Relaxed structures: LaScO3

In LaScO3, every La atom was replaced by Al, Y or Bi. Each began in the structure of LaScO3, and the atoms and the lattice relaxed within its symmetry.

AlScO3 (P3m1), relaxed in PBEsol (VASP):
{"group": "P3m1", "cell": {"a": 3.124, "c": 6.545}, "sites": [["Al", "1b", "1/3", "2/3", 0.6535], ["O", "1a", 0, 0, 0.709], ["O", "1b", "1/3", "2/3", 0.3852], ["O", "1c", "2/3", "1/3", 0.0573], ["Sc", "1a", 0, 0, 0.195]]}

BiScO3 (P3m1), unstable to distortion according to a learned potential, relaxed in PBEsol (VASP):
{"group": "P3m1", "cell": {"a": 3.564, "c": 5.968}, "sites": [["Bi", "1b", "1/3", "2/3", 0.7737], ["O", "1a", 0, 0, 0.613], ["O", "1b", "1/3", "2/3", 0.3298], ["O", "1c", "2/3", "1/3", 0.0201], ["Sc", "1a", 0, 0, 0.2633]]}

YScO3 (P3m1), held on the lattice of LaScO3, relaxed in PBEsol (VASP):
{"group": "P3m1", "cell": {"a": 3.679, "c": 5.78}, "sites": [["O", "1a", 0, 0, 0.6316], ["O", "1b", "1/3", "2/3", 0.3297], ["O", "1c", "2/3", "1/3", 0.9829], ["Sc", "1a", 0, 0, 0.2822], ["Y", "1b", "1/3", "2/3", 0.7736]]}
